Relaxed structures: F

Hydrostatic pressure was applied to F. The atoms and the lattice relaxed at each pressure.

F (C2/m), relaxed in optB86b-vdW (VASP):
{"group": "C2/m", "cell": {"a": 5.209, "b": 3.069, "c": 3.872, "beta": 116.57}, "sites": [["F", "4i", 0.1007, 0, 0.1999]]}

F (C2/m), relaxed in r2SCAN+rVV10 (VASP):
{"group": "C2/m", "cell": {"a": 5.031, "b": 2.95, "c": 3.764, "beta": 116.15}, "sites": [["F", "4i", 0.109, 0, 0.1991]]}

F (C2/m), relaxed in HSE06+D3 (VASP):
{"group": "C2/m", "cell": {"a": 5.49, "b": 3.217, "c": 4.034, "beta": 115.83}, "sites": [["F", "4i", 0.0948, 0, 0.1833]]}

F (C2/m), relaxed in PBEsol+D3(BJ) (SIESTA):
{"group": "C2/m", "cell": {"a": 5.282, "b": 3.186, "c": 3.916, "beta": 120.41}, "sites": [["F", "4i", 0.1146, 0, 0.2012]]}

F (C2/m), at 1.5 GPa, relaxed in r2SCAN+D3(BJ) (our DFT code) (doubtful):
{"group": "C2/m", "cell": {"a": 5.026, "b": 2.943, "c": 3.748, "beta": 115.77}, "sites": [["F", "4i", 0.1068, 0, 0.1969]]}

F (C2/m), at 1.5 GPa, relaxed in rVV10 (Quantum ESPRESSO):
{"group": "C2/m", "cell": {"a": 5.043, "b": 2.966, "c": 3.749, "beta": 117.5}, "sites": [["F", "4i", 0.1129, 0, 0.208]]}

F (C2/m), at 1.5 GPa, relaxed in optB86b-vdW (VASP):
{"group": "C2/m", "cell": {"a": 5.011, "b": 2.94, "c": 3.75, "beta": 115.97}, "sites": [["F", "4i", 0.1064, 0, 0.2036]]}

F (C2/m), at 1.5 GPa, relaxed in r2SCAN+rVV10 (VASP):
{"group": "C2/m", "cell": {"a": 4.888, "b": 2.86, "c": 3.672, "beta": 115.29}, "sites": [["F", "4i", 0.11, 0, 0.2023]]}

F (C2/m), at 1.5 GPa, relaxed in HSE06+D3 (VASP):
{"group": "C2/m", "cell": {"a": 5.178, "b": 3.029, "c": 3.829, "beta": 114.76}, "sites": [["F", "4i", 0.0959, 0, 0.192]]}

F (C2/m), at 1.5 GPa, relaxed in PBEsol+D3(BJ) (SIESTA):
{"group": "C2/m", "cell": {"a": 5.004, "b": 2.994, "c": 3.792, "beta": 118.92}, "sites": [["F", "4i", 0.1169, 0, 0.2044]]}

F (C2/m), at 3 GPa, relaxed in r2SCAN+D3(BJ) (our DFT code) (doubtful):
{"group": "C2/m", "cell": {"a": 4.894, "b": 2.861, "c": 3.668, "beta": 115.04}, "sites": [["F", "4i", 0.1078, 0, 0.1998]]}

F (C2/m), at 3 GPa, relaxed in rVV10 (Quantum ESPRESSO):
{"group": "C2/m", "cell": {"a": 4.913, "b": 2.89, "c": 3.68, "beta": 116.74}, "sites": [["F", "4i", 0.1145, 0, 0.21]]}

F (C2/m), at 3 GPa, relaxed in optB86b-vdW (VASP):
{"group": "C2/m", "cell": {"a": 4.888, "b": 2.871, "c": 3.68, "beta": 115.57}, "sites": [["F", "4i", 0.1096, 0, 0.206]]}

F (C2/m), at 3 GPa, relaxed in r2SCAN+rVV10 (VASP):
{"group": "C2/m", "cell": {"a": 4.792, "b": 2.8, "c": 3.612, "beta": 114.73}, "sites": [["F", "4i", 0.1109, 0, 0.2045]]}

F (C2/m), at 3 GPa, relaxed in HSE06+D3 (VASP):
{"group": "C2/m", "cell": {"a": 5.001, "b": 2.919, "c": 3.724, "beta": 114.08}, "sites": [["F", "4i", 0.0981, 0, 0.1959]]}

F (C2/m), at 3 GPa, relaxed in PBEsol+D3(BJ) (SIESTA):
{"group": "C2/m", "cell": {"a": 4.89, "b": 2.905, "c": 3.708, "beta": 118.16}, "sites": [["F", "4i", 0.1179, 0, 0.2073]]}

F (C2/m), at 4.5 GPa, relaxed in r2SCAN+D3(BJ) (our DFT code) (doubtful):
{"group": "C2/m", "cell": {"a": 4.802, "b": 2.805, "c": 3.613, "beta": 114.54}, "sites": [["F", "4i", 0.1086, 0, 0.2018]]}

F (C2/m), at 4.5 GPa, relaxed in rVV10 (Quantum ESPRESSO):
{"group": "C2/m", "cell": {"a": 4.824, "b": 2.836, "c": 3.631, "beta": 116.21}, "sites": [["F", "4i", 0.1155, 0, 0.2115]]}

F (C2/m), at 4.5 GPa, relaxed in optB86b-vdW (VASP):
{"group": "C2/m", "cell": {"a": 4.802, "b": 2.818, "c": 3.628, "beta": 115.24}, "sites": [["F", "4i", 0.1113, 0, 0.208]]}

F (C2/m), at 4.5 GPa, relaxed in r2SCAN+rVV10 (VASP):
{"group": "C2/m", "cell": {"a": 4.719, "b": 2.757, "c": 3.57, "beta": 114.38}, "sites": [["F", "4i", 0.1119, 0, 0.206]]}

F (C2/m), at 4.5 GPa, relaxed in HSE06+D3 (VASP):
{"group": "C2/m", "cell": {"a": 4.893, "b": 2.858, "c": 3.671, "beta": 114.0}, "sites": [["F", "4i", 0.1007, 0, 0.198]]}

F (C2/m), at 4.5 GPa, relaxed in PBEsol+D3(BJ) (SIESTA):
{"group": "C2/m", "cell": {"a": 4.795, "b": 2.844, "c": 3.645, "beta": 117.37}, "sites": [["F", "4i", 0.1182, 0, 0.2091]]}
